SrLiN (I4mm)

SrLiN was modelled from SrHN (I4mm) by replacing H by Li.

The geometry is from HSE06 (VASP, 520 eV cutoff) under symmetry constraints. Single-point runs followed with RPA@r2SCAN (VASP). Values from r2SCAN (VASP) follow a separate relaxation.

Computing times, on virtual CPUs of a shared Intel Xeon server
Method | k-points | One run
HSE06 (VASP) | 6×6×6 | 7.1 min on 4 CPUs
r2SCAN (VASP) | 10×10×10 | 75 s on 1 CPU
SCAN (VASP) | 10×10×10 | 1.8 min on 1 CPU
r2SCANh (VASP) | 4×4×4 | 3 min on 1 CPU
RPA@r2SCAN (VASP) | n/a | 11 min on 8 CPUs
One run is the wall time to compute the 3-atom cell from scratch, at fixed geometry with those k-points, plus any analysis of its bands, orbitals and charges, which differs between methods. Semilocal runs correct the energies, forces and stresses of HSE06 (VASP) and r2SCANh (VASP) for a coarse k-mesh, and a single run's time leaves them out. The RPA's time for a cell covers about twenty starts of its program, on the primitive cell and several k-meshes, which count as one run.

A machine-learned potential finds that this structure, once disturbed, distorts and gains at least 419 meV per atom. The RPA's numerical error is about 5 meV per atom in a crystal with a clear gap and 15 in one without, or at times three times that, so it doesn't resolve smaller differences.

data_SrLiN
_symmetry_space_group_name_H-M 'I4mm'
_symmetry_Int_Tables_number 107
_cell_length_a 3.744
_cell_length_b 3.744
_cell_length_c 6.81
_cell_angle_alpha 90
_cell_angle_beta 90
_cell_angle_gamma 90
loop_
_atom_site_label
_atom_site_fract_x
_atom_site_fract_y
_atom_site_fract_z
Li1 0 0 0.6338
N1 0 0 0.3587
Sr1 0 0 0.9883

Property | HSE06 | r2SCAN | RPA@r2SCAN
Band gap (eV) | 1.85 | 1.55 | n/a
Formation energy (eV/atom) | 0.041 | −0.124 | −0.068
Volume per atom (Å³) | 15.91 | 15.90 | n/a
Harmonic-mean electron mass (m_e) | n/a | 0.269 | n/a

In HSE06 the gap is indirect; the valence edge is mainly N p; the conduction edge is mainly N s, Sr s and Li s. Local-orbital WC in the program SIESTA disagrees on the formation energy, giving −0.276 eV/atom. The machine-learned potential PET-OMAD-S+D3(BJ) disagrees on the volume per atom, giving 14.76 Å³.

At 0 K, PBEsol in the program Quantum ESPRESSO finds it unstable, with imaginary vibration at the zone centre (down to 117i cm⁻¹). In HSE06 it is unstable against its elements.